Relaxed structures: SrGeN2

In SrGeN2, every Ge atom was replaced by Si or Pb. Each began in the structure of SrGeN2, and the atoms and the lattice relaxed within its symmetry.

SrGeN2 (I-42d), relaxed in LDA (ABINIT):
{"group": "I-42d", "cell": {"a": 5.594, "c": 7.022}, "sites": [["Ge", "4b", 0, 0, 0.5], ["N", "8d", 0.1542, 0.25, 0.625], ["Sr", "4a", 0, 0, 0]]}

SrGeN2 (I-42d), relaxed in mBEEF (VASP):
{"group": "I-42d", "cell": {"a": 5.626, "c": 7.288}, "sites": [["Ge", "4b", 0, 0, 0.5], ["N", "8d", 0.1472, 0.25, 0.625], ["Sr", "4a", 0, 0, 0]]}

SrGeN2 (I-42d), relaxed in revM06 (VASP):
{"group": "I-42d", "cell": {"a": 5.658, "c": 7.135}, "sites": [["Ge", "4b", 0, 0, 0.5], ["N", "8d", 0.1464, 0.25, 0.625], ["Sr", "4a", 0, 0, 0]]}

SrSiN2 (I-42d), relaxed in r2SCAN (VASP):
{"group": "I-42d", "cell": {"a": 5.42, "c": 7.167}, "sites": [["N", "8d", 0.1217, 0.25, 0.625], ["Si", "4b", 0, 0, 0.5], ["Sr", "4a", 0, 0, 0]]}

SrSiN2 (I-42d), relaxed in PBEsol (VASP):
{"group": "I-42d", "cell": {"a": 5.42, "c": 7.107}, "sites": [["N", "8d", 0.1265, 0.25, 0.625], ["Si", "4b", 0, 0, 0.5], ["Sr", "4a", 0, 0, 0]]}

SrSiN2 (I-42d), relaxed in LDA (ABINIT):
{"group": "I-42d", "cell": {"a": 5.369, "c": 7.01}, "sites": [["N", "8d", 0.1271, 0.25, 0.625], ["Si", "4b", 0, 0, 0.5], ["Sr", "4a", 0, 0, 0]]}

SrSiN2 (I-42d), relaxed in mBEEF (VASP):
{"group": "I-42d", "cell": {"a": 5.398, "c": 7.248}, "sites": [["N", "8d", 0.1198, 0.25, 0.625], ["Si", "4b", 0, 0, 0.5], ["Sr", "4a", 0, 0, 0]]}

SrSiN2 (I-42d), relaxed in revM06 (VASP):
{"group": "I-42d", "cell": {"a": 5.431, "c": 7.079}, "sites": [["N", "8d", 0.1197, 0.25, 0.625], ["Si", "4b", 0, 0, 0.5], ["Sr", "4a", 0, 0, 0]]}

SrPbN2 (I-42d), unstable to distortion according to a learned potential, relaxed in r2SCAN (VASP):
{"group": "I-42d", "cell": {"a": 6.103, "c": 7.923}, "sites": [["N", "8d", 0.2014, 0.25, 0.625], ["Pb", "4b", 0, 0, 0.5], ["Sr", "4a", 0, 0, 0]]}

SrPbN2 (I-42d), unstable to distortion according to a learned potential, relaxed in PBEsol (VASP):
{"group": "I-42d", "cell": {"a": 6.073, "c": 7.855}, "sites": [["N", "8d", 0.2036, 0.25, 0.625], ["Pb", "4b", 0, 0, 0.5], ["Sr", "4a", 0, 0, 0]]}

SrPbN2 (I-42d), unstable to distortion according to a learned potential, relaxed in LDA (ABINIT):
{"group": "I-42d", "cell": {"a": 6.026, "c": 7.696}, "sites": [["N", "8d", 0.2052, 0.25, 0.625], ["Pb", "4b", 0, 0, 0.5], ["Sr", "4a", 0, 0, 0]]}

SrPbN2 (I-42d), unstable to distortion according to a learned potential, relaxed in mBEEF (VASP):
{"group": "I-42d", "cell": {"a": 6.05, "c": 8.226}, "sites": [["N", "8d", 0.2001, 0.25, 0.625], ["Pb", "4b", 0, 0, 0.5], ["Sr", "4a", 0, 0, 0]]}

SrPbN2 (I-42d), unstable to distortion according to a learned potential, relaxed in revM06 (VASP):
{"group": "I-42d", "cell": {"a": 6.103, "c": 7.728}, "sites": [["N", "8d", 0.1953, 0.25, 0.625], ["Pb", "4b", 0, 0, 0.5], ["Sr", "4a", 0, 0, 0]]}

SrSiN2 (I-42d), held on the lattice of SrGeN2, relaxed in r2SCAN (VASP):
{"group": "I-42d", "cell": {"a": 5.657, "c": 7.193}, "sites": [["N", "8d", 0.1132, 0.25, 0.625], ["Si", "4b", 0, 0, 0.5], ["Sr", "4a", 0, 0, 0]]}

SrSiN2 (I-42d), held on the lattice of SrGeN2, relaxed in PBEsol (VASP):
{"group": "I-42d", "cell": {"a": 5.643, "c": 7.132}, "sites": [["N", "8d", 0.1182, 0.25, 0.625], ["Si", "4b", 0, 0, 0.5], ["Sr", "4a", 0, 0, 0]]}

SrSiN2 (I-42d), held on the lattice of SrGeN2, relaxed in LDA (ABINIT):
{"group": "I-42d", "cell": {"a": 5.594, "c": 7.022}, "sites": [["N", "8d", 0.1189, 0.25, 0.625], ["Si", "4b", 0, 0, 0.5], ["Sr", "4a", 0, 0, 0]]}

SrSiN2 (I-42d), held on the lattice of SrGeN2, relaxed in mBEEF (VASP):
{"group": "I-42d", "cell": {"a": 5.625, "c": 7.29}, "sites": [["N", "8d", 0.1116, 0.25, 0.625], ["Si", "4b", 0, 0, 0.5], ["Sr", "4a", 0, 0, 0]]}

SrSiN2 (I-42d), held on the lattice of SrGeN2, relaxed in revM06 (VASP):
{"group": "I-42d", "cell": {"a": 5.659, "c": 7.134}, "sites": [["N", "8d", 0.1107, 0.25, 0.625], ["Si", "4b", 0, 0, 0.5], ["Sr", "4a", 0, 0, 0]]}
